Relaxed structures: GeSb2Te4

In GeSb2Te4, one Sb atom in 8 (site 2 of 2) was replaced by V, Pd or W. All runs used one cell of 28 atoms, in which the atoms and the lattice relaxed.

V substituting for Sb (site 2 of 2) in GeSb2Te4 (R3m), 1 in 8, spin-polarized, relaxed in r2SCAN+rVV10:
{"group": "R3m", "cell": {"a": 8.386, "c": 42.485}, "sites": [["Ge", "3a", 0, 0, 0.0051], ["Ge", "9b", 0.1674, 0.3347, 0.3374], ["Sb", "3a", 0, 0, 0.2491], ["Sb", "9b", 0.0015, 0.5007, 0.4837], ["Sb", "9b", 0.0041, 0.502, 0.244], ["Te", "3a", 0, 0, 0.1103], ["Te", "3a", 0, 0, 0.3705], ["Te", "3a", 0, 0, 0.6201], ["Te", "3a", 0, 0, 0.8657], ["Te", "9b", 0.0008, 0.5004, 0.6204], ["Te", "9b", 0.025, 0.5125, 0.1157], ["Te", "9b", 0.1669, 0.3338, 0.7045], ["Te", "9b", 0.1751, 0.3503, 0.1974], ["V", "3a", 0, 0, 0.4901]]}

V substituting for Sb (site 2 of 2) in GeSb2Te4 (R3m), 1 in 8, spin-polarized, relaxed in rVV10:
{"group": "R3m", "cell": {"a": 8.582, "c": 42.887}, "sites": [["Ge", "3a", 0, 0, 0.0066], ["Ge", "9b", 0.1678, 0.3355, 0.3391], ["Sb", "3a", 0, 0, 0.2485], ["Sb", "9b", 0.0007, 0.5003, 0.4828], ["Sb", "9b", 0.0035, 0.5017, 0.2437], ["Te", "3a", 0, 0, 0.1094], ["Te", "3a", 0, 0, 0.3723], ["Te", "3a", 0, 0, 0.6197], ["Te", "3a", 0, 0, 0.8654], ["Te", "9b", 0.0007, 0.5003, 0.6198], ["Te", "9b", 0.0314, 0.5157, 0.1152], ["Te", "9b", 0.1668, 0.3336, 0.7064], ["Te", "9b", 0.177, 0.354, 0.196], ["V", "3a", 0, 0, 0.4893]]}

Pd substituting for Sb (site 2 of 2) in GeSb2Te4 (R3m), 1 in 8, spin-polarized, relaxed in r2SCAN+rVV10:
{"group": "R3m", "cell": {"a": 8.354, "c": 42.275}, "sites": [["Ge", "3a", 0, 0, 0.0049], ["Ge", "9b", 0.1676, 0.3352, 0.3379], ["Pd", "3a", 0, 0, 0.4888], ["Sb", "3a", 0, 0, 0.2438], ["Sb", "9b", 0.0013, 0.5007, 0.4839], ["Sb", "9b", 0.0017, 0.5009, 0.2451], ["Te", "3a", 0, 0, 0.1101], ["Te", "3a", 0, 0, 0.3711], ["Te", "3a", 0, 0, 0.6212], ["Te", "3a", 0, 0, 0.866], ["Te", "9b", 0.0009, 0.5005, 0.372], ["Te", "9b", 0.0278, 0.5139, 0.1151], ["Te", "9b", 0.1682, 0.3363, 0.9537], ["Te", "9b", 0.1756, 0.3512, 0.1973]]}

Pd substituting for Sb (site 2 of 2) in GeSb2Te4 (R3m), 1 in 8, spin-polarized, relaxed in rVV10:
{"group": "R3m", "cell": {"a": 8.557, "c": 42.726}, "sites": [["Ge", "3a", 0, 0, 0.4931], ["Ge", "9b", 0.0013, 0.5006, 0.494], ["Pd", "3a", 0, 0, 0.0123], ["Sb", "3a", 0, 0, 0.2558], ["Sb", "9b", 0.1675, 0.335, 0.3504], ["Sb", "9b", 0.1677, 0.3354, 0.5887], ["Te", "3a", 0, 0, 0.127], ["Te", "3a", 0, 0, 0.3906], ["Te", "3a", 0, 0, 0.6344], ["Te", "3a", 0, 0, 0.8793], ["Te", "9b", 0.0024, 0.5012, 0.88], ["Te", "9b", 0.0191, 0.5096, 0.6369], ["Te", "9b", 0.1679, 0.3358, 0.4596], ["Te", "9b", 0.1813, 0.3626, 0.7194]]}

W substituting for Sb (site 2 of 2) in GeSb2Te4 (R3m), 1 in 8, spin-polarized, relaxed in r2SCAN+rVV10:
{"group": "R3m", "cell": {"a": 8.41, "c": 42.635}, "sites": [["Ge", "3a", 0, 0, 0.0055], ["Ge", "9b", 0.1672, 0.3344, 0.3372], ["Sb", "3a", 0, 0, 0.2512], ["Sb", "9b", 0.0011, 0.5005, 0.4842], ["Sb", "9b", 0.0039, 0.502, 0.2441], ["Te", "3a", 0, 0, 0.1111], ["Te", "3a", 0, 0, 0.3699], ["Te", "3a", 0, 0, 0.6197], ["Te", "3a", 0, 0, 0.8659], ["Te", "9b", 0.0012, 0.5006, 0.3707], ["Te", "9b", 0.0022, 0.5011, 0.6204], ["Te", "9b", 0.0292, 0.5146, 0.1163], ["Te", "9b", 0.1778, 0.3555, 0.1962], ["W", "3a", 0, 0, 0.4899]]}

W substituting for Sb (site 2 of 2) in GeSb2Te4 (R3m), 1 in 8, spin-polarized, relaxed in rVV10:
{"group": "R3m", "cell": {"a": 8.609, "c": 42.913}, "sites": [["Ge", "3a", 0, 0, 0.9931], ["Ge", "9b", 0.0017, 0.5008, 0.9943], ["Sb", "3a", 0, 0, 0.7498], ["Sb", "9b", 0.1671, 0.3341, 0.8503], ["Sb", "9b", 0.1685, 0.3371, 0.0894], ["Te", "3a", 0, 0, 0.1344], ["Te", "3a", 0, 0, 0.3802], ["Te", "3a", 0, 0, 0.628], ["Te", "3a", 0, 0, 0.8901], ["Te", "9b", 0.0245, 0.5123, 0.1381], ["Te", "9b", 0.167, 0.3339, 0.9605], ["Te", "9b", 0.1671, 0.3342, 0.7134], ["Te", "9b", 0.1831, 0.3663, 0.2181], ["W", "3a", 0, 0, 0.5114]]}
